Relaxed structures: Cd

A uniaxial stress strained pure Cd along [11-20]. Positive strain is tensile. The atoms and the rest of the lattice relaxed, so that the only stress is the imposed one.

Cd (P63/mmc), relaxed in optPBE-vdW (VASP):
{"group": "P6_3/mmc", "cell": {"a": 3.06, "c": 5.756}, "sites": [["Cd", "2c", "1/3", "2/3", 0.25]]}

Cd (P63/mmc), -0.75% uniaxial strain along [11-20], relaxed in r2SCAN (our DFT code) (doubtful: two programs disagree under PBEsol):
{"group": "Cmcm", "cell": {"a": 2.954, "b": 5.185, "c": 5.733}, "sites": [["Cd", "4c", 0, 0.3324, 0.25]]}

Cd (P63/mmc), -0.75% uniaxial strain along [11-20], relaxed in PBEsol (our DFT code) (doubtful: two programs disagree under PBEsol):
{"group": "Cmcm", "cell": {"a": 2.986, "b": 5.238, "c": 5.296}, "sites": [["Cd", "4c", 0, 0.3303, 0.25]]}

Cd (P63/mmc), -0.75% uniaxial strain along [11-20], relaxed in rSCAN (VASP):
{"group": "Cmcm", "cell": {"a": 2.981, "b": 5.209, "c": 5.621}, "sites": [["Cd", "4c", 0, 0.3329, 0.25]]}

Cd (P63/mmc), -0.75% uniaxial strain along [11-20], relaxed in HSE06 (our DFT code):
{"group": "Cmcm", "cell": {"a": 3.024, "b": 5.286, "c": 5.491}, "sites": [["Cd", "4c", 0, 0.333, 0.25]]}

Cd (P63/mmc), -1.5% uniaxial strain along [11-20], relaxed in r2SCAN (our DFT code) (doubtful: two programs disagree under PBEsol):
{"group": "Cmcm", "cell": {"a": 2.932, "b": 5.214, "c": 5.744}, "sites": [["Cd", "4c", 0, 0.3295, 0.25]]}

Cd (P63/mmc), -1.5% uniaxial strain along [11-20], relaxed in optPBE-vdW (VASP):
{"group": "Cmcm", "cell": {"a": 3.014, "b": 5.604, "c": 5.692}, "sites": [["Cd", "4c", 0, 0.2546, 0.25]]}

Cd (P63/mmc), -2.25% uniaxial strain along [11-20], relaxed in r2SCAN (our DFT code) (doubtful: the k-mesh, or the interpolation on it, may be too coarse):
{"group": "Cmcm", "cell": {"a": 2.91, "b": 5.077, "c": 6.103}, "sites": [["Cd", "4c", 0, 0.3327, 0.25]]}

Cd (P63/mmc), -2.25% uniaxial strain along [11-20], relaxed in PBEsol (our DFT code):
{"group": "Cmcm", "cell": {"a": 2.941, "b": 5.178, "c": 5.462}, "sites": [["Cd", "4c", 0, 0.3321, 0.25]]}

Cd (P63/mmc), -2.25% uniaxial strain along [11-20], relaxed in rSCAN (VASP):
{"group": "Cmcm", "cell": {"a": 2.936, "b": 5.105, "c": 6.002}, "sites": [["Cd", "4c", 0, 0.333, 0.25]]}

Cd (P63/mmc), -2.25% uniaxial strain along [11-20], relaxed in HSE06 (our DFT code):
{"group": "Cmcm", "cell": {"a": 2.978, "b": 5.278, "c": 5.638}, "sites": [["Cd", "4c", 0, 0.3315, 0.25]]}

Cd (P63/mmc), -2.25% uniaxial strain along [11-20], other dimensions held, relaxed in r2SCAN (our DFT code) (doubtful: two programs disagree under PBEsol):
{"group": "Cmcm", "cell": {"a": 2.91, "b": 5.156, "c": 5.722}, "sites": [["Cd", "4c", 0, 0.3309, 0.25]]}

Cd (P63/mmc), -2.25% uniaxial strain along [11-20], other dimensions held, relaxed in PBEsol (our DFT code) (doubtful: two programs disagree under PBEsol):
{"group": "Cmcm", "cell": {"a": 2.941, "b": 5.212, "c": 5.292}, "sites": [["Cd", "4c", 0, 0.3294, 0.25]]}

Cd (P63/mmc), -2.25% uniaxial strain along [11-20], other dimensions held, relaxed in rSCAN (VASP):
{"group": "Cmcm", "cell": {"a": 2.936, "b": 5.203, "c": 5.577}, "sites": [["Cd", "4c", 0, 0.3317, 0.25]]}

Cd (P63/mmc), -2.25% uniaxial strain along [11-20], other dimensions held, relaxed in HSE06 (our DFT code):
{"group": "Cmcm", "cell": {"a": 2.978, "b": 5.277, "c": 5.48}, "sites": [["Cd", "4c", 0, 0.3318, 0.25]]}
